Relaxed structures: Ca3Ag3AsP2

The As and P atoms of Ca3Ag3AsP2 were arranged in different patterns on the sites that they share. All patterns used one cell of 18 atoms with 6 of these sites, and the atoms and the lattice relaxed.

Ca3Ag3AsP2 (P-62m), P-62m order with 67% unlike pairs, relaxed in r2SCAN:
{"group": "P-62m", "cell": {"a": 7.09, "c": 4.217}, "sites": [["Ag", "3f", 0, 0.7416, 0], ["As", "1b", 0, 0, 0.5], ["Ca", "3g", 0, 0.4159, 0.5], ["P", "2c", "1/3", "2/3", 0]]}

Ca3Ag3AsP2 (P-62m), P-62m order with 67% unlike pairs, relaxed in PBEsol:
{"group": "P-62m", "cell": {"a": 6.983, "c": 4.182}, "sites": [["Ag", "3f", 0, 0.2581, 0], ["As", "1b", 0, 0, 0.5], ["Ca", "3g", 0, 0.5831, 0.5], ["P", "2c", "1/3", "2/3", 0]]}

Ca3Ag3AsP2 (P-62m), P-62m order with 67% unlike pairs, relaxed in r2SCAN+D3(BJ)-ATM:
{"group": "P-62m", "cell": {"a": 7.05, "c": 4.197}, "sites": [["Ag", "3f", 0, 0.2581, 0], ["As", "1b", 0, 0, 0.5], ["Ca", "3g", 0, 0.5836, 0.5], ["P", "2c", "1/3", "2/3", 0]]}

Ca3Ag3AsP2 (P-62c), relaxed in r2SCAN:
{"group": "P-62c", "cell": {"a": 7.095, "c": 8.422}, "sites": [["Ag", "6h", 0.0093, 0.2531, 0.25], ["As", "2d", "1/3", "2/3", 0.75], ["Ca", "6g", 0, 0.5899, 0], ["P", "2a", 0, 0, 0], ["P", "2c", "1/3", "2/3", 0.25]]}

Ca3Ag3AsP2 (P-62c), relaxed in r2SCAN+D3(BJ)-ATM:
{"group": "P-62c", "cell": {"a": 7.055, "c": 8.379}, "sites": [["Ag", "6h", 0.0093, 0.2531, 0.25], ["As", "2d", "1/3", "2/3", 0.75], ["Ca", "6g", 0, 0.5893, 0], ["P", "2a", 0, 0, 0], ["P", "2c", "1/3", "2/3", 0.25]]}

Ca3Ag3AsP2 (P3), relaxed in PBEsol:
{"group": "P3", "cell": {"a": 6.985, "c": 8.354}, "sites": [["Ag", "3d", 0.0009, 0.2557, 0.5052], ["Ag", "3d", 0.2548, 0.0093, 0.9946], ["As", "1a", 0, 0, 0.2523], ["As", "1b", "1/3", "2/3", 0.9993], ["Ca", "3d", 0.4117, 0.4101, 0.748], ["Ca", "3d", 0.4189, 0.4171, 0.2522], ["P", "1a", 0, 0, 0.7474], ["P", "1b", "1/3", "2/3", 0.501], ["P", "1c", "2/3", "1/3", 0.501], ["P", "1c", "2/3", "1/3", 0.9992]]}

Ca3Ag3AsP2 (P3), relaxed in r2SCAN+D3(BJ)-ATM:
{"group": "P3", "cell": {"a": 7.051, "c": 8.388}, "sites": [["Ag", "3d", 0.001, 0.256, 0.5049], ["Ag", "3d", 0.2549, 0.009, 0.9949], ["As", "1a", 0, 0, 0.2523], ["As", "1b", "1/3", "2/3", 0.9993], ["Ca", "3d", 0.4113, 0.4098, 0.7481], ["Ca", "3d", 0.4182, 0.4165, 0.252], ["P", "1a", 0, 0, 0.7474], ["P", "1b", "1/3", "2/3", 0.5009], ["P", "1c", "2/3", "1/3", 0.5009], ["P", "1c", "2/3", "1/3", 0.9992]]}

Ca3Ag3AsP2 (P-62m), P-62m order with 44% unlike pairs, relaxed in r2SCAN:
{"group": "P-62m", "cell": {"a": 7.097, "c": 8.419}, "sites": [["Ag", "3f", 0, 0.2436, 0], ["Ag", "3g", 0, 0.2534, 0.5], ["As", "2c", "1/3", "2/3", 0], ["Ca", "6i", 0, 0.5901, 0.254], ["P", "2d", "1/3", "2/3", 0.5], ["P", "2e", 0, 0, 0.2548]]}

Ca3Ag3AsP2 (P-62m), P-62m order with 44% unlike pairs, relaxed in PBEsol:
{"group": "P-62m", "cell": {"a": 6.994, "c": 8.335}, "sites": [["Ag", "3f", 0, 0.2434, 0], ["Ag", "3g", 0, 0.2529, 0.5], ["As", "2c", "1/3", "2/3", 0], ["Ca", "6i", 0, 0.5892, 0.2542], ["P", "2d", "1/3", "2/3", 0.5], ["P", "2e", 0, 0, 0.2548]]}

Ca3Ag3AsP2 (P-62m), P-62m order with 44% unlike pairs, relaxed in r2SCAN+D3(BJ)-ATM:
{"group": "P-62m", "cell": {"a": 7.058, "c": 8.375}, "sites": [["Ag", "3f", 0, 0.2437, 0], ["Ag", "3g", 0, 0.2533, 0.5], ["As", "2c", "1/3", "2/3", 0], ["Ca", "6i", 0, 0.5896, 0.254], ["P", "2d", "1/3", "2/3", 0.5], ["P", "2e", 0, 0, 0.2547]]}
